Relaxed structures: Co5Ni2Si2Ge2

In Co5Ni2Si2Ge2, every Co atom was replaced by Ti, Ru, Ir or Pt. Each began in the structure of Co5Ni2Si2Ge2, and the atoms and the lattice relaxed within its symmetry.

Co5Ni2Si2Ge2 (P3m1), spin-polarized, unstable to distortion according to a learned potential, relaxed in r2SCAN (VASP):
{"group": "P3m1", "cell": {"a": 3.863, "c": 9.937}, "sites": [["Co", "1a", 0, 0, 0.5071], ["Co", "1b", "1/3", "2/3", 0.3691], ["Co", "1b", "1/3", "2/3", 0.8775], ["Co", "1c", "2/3", "1/3", 0.2367], ["Co", "1c", "2/3", "1/3", 0.7623], ["Ge", "1c", "2/3", "1/3", 0.0016], ["Ge", "1c", "2/3", "1/3", 0.4891], ["Ni", "1b", "1/3", "2/3", 0.1199], ["Ni", "1b", "1/3", "2/3", 0.6316], ["Si", "1a", 0, 0, 0.2628], ["Si", "1a", 0, 0, 0.7424]]}

Ti5Ni2Si2Ge2 (P3m1), unstable to distortion according to a learned potential, relaxed in PBEsol (VASP):
{"group": "P3m1", "cell": {"a": 4.298, "c": 10.192}, "sites": [["Ge", "1c", "2/3", "1/3", 0.4954], ["Ge", "1c", "2/3", "1/3", 0.9996], ["Ni", "1b", "1/3", "2/3", 0.1219], ["Ni", "1b", "1/3", "2/3", 0.6366], ["Si", "1a", 0, 0, 0.2355], ["Si", "1a", 0, 0, 0.7655], ["Ti", "1a", 0, 0, 0.4998], ["Ti", "1b", "1/3", "2/3", 0.3736], ["Ti", "1b", "1/3", "2/3", 0.8813], ["Ti", "1c", "2/3", "1/3", 0.2495], ["Ti", "1c", "2/3", "1/3", 0.7414]]}

Ir5Ni2Si2Ge2 (P3m1), unstable to distortion according to a learned potential, relaxed in PBEsol (VASP):
{"group": "P3m1", "cell": {"a": 4.075, "c": 10.528}, "sites": [["Ge", "1c", "2/3", "1/3", 0.4748], ["Ge", "1c", "2/3", "1/3", 0.993], ["Ir", "1a", 0, 0, 0.5523], ["Ir", "1b", "1/3", "2/3", 0.3847], ["Ir", "1b", "1/3", "2/3", 0.8752], ["Ir", "1c", "2/3", "1/3", 0.2338], ["Ir", "1c", "2/3", "1/3", 0.7214], ["Ni", "1b", "1/3", "2/3", 0.1192], ["Ni", "1b", "1/3", "2/3", 0.6319], ["Si", "1a", 0, 0, 0.2231], ["Si", "1a", 0, 0, 0.7906]]}

Pt5Ni2Si2Ge2 (P3m1), relaxed in PBEsol (VASP):
{"group": "P3m1", "cell": {"a": 3.905, "c": 12.504}, "sites": [["Ge", "1c", "2/3", "1/3", 0.011], ["Ge", "1c", "2/3", "1/3", 0.5466], ["Ni", "1b", "1/3", "2/3", 0.0928], ["Ni", "1b", "1/3", "2/3", 0.6156], ["Pt", "1a", 0, 0, 0.473], ["Pt", "1b", "1/3", "2/3", 0.3443], ["Pt", "1b", "1/3", "2/3", 0.8882], ["Pt", "1c", "2/3", "1/3", 0.2101], ["Pt", "1c", "2/3", "1/3", 0.7425], ["Si", "1a", 0, 0, 0.2705], ["Si", "1a", 0, 0, 0.8054]]}

Ir5Ni2Si2Ge2 (P3m1), held on the lattice of Co5Ni2Si2Ge2, relaxed in r2SCAN (VASP):
{"group": "P3m1", "cell": {"a": 3.863, "c": 9.937}, "sites": [["Ge", "1c", "2/3", "1/3", 0.4744], ["Ge", "1c", "2/3", "1/3", 0.9928], ["Ir", "1a", 0, 0, 0.5524], ["Ir", "1b", "1/3", "2/3", 0.3805], ["Ir", "1b", "1/3", "2/3", 0.881], ["Ir", "1c", "2/3", "1/3", 0.2325], ["Ir", "1c", "2/3", "1/3", 0.7255], ["Ni", "1b", "1/3", "2/3", 0.1217], ["Ni", "1b", "1/3", "2/3", 0.6327], ["Si", "1a", 0, 0, 0.2047], ["Si", "1a", 0, 0, 0.8019]]}

Ir5Ni2Si2Ge2 (P3m1), held on the lattice of Co5Ni2Si2Ge2, relaxed in PBEsol (VASP):
{"group": "P3m1", "cell": {"a": 3.848, "c": 9.717}, "sites": [["Ge", "1c", "2/3", "1/3", 0.4753], ["Ge", "1c", "2/3", "1/3", 0.9918], ["Ir", "1a", 0, 0, 0.5515], ["Ir", "1b", "1/3", "2/3", 0.3793], ["Ir", "1b", "1/3", "2/3", 0.8807], ["Ir", "1c", "2/3", "1/3", 0.2324], ["Ir", "1c", "2/3", "1/3", 0.726], ["Ni", "1b", "1/3", "2/3", 0.1224], ["Ni", "1b", "1/3", "2/3", 0.6319], ["Si", "1a", 0, 0, 0.2038], ["Si", "1a", 0, 0, 0.805]]}
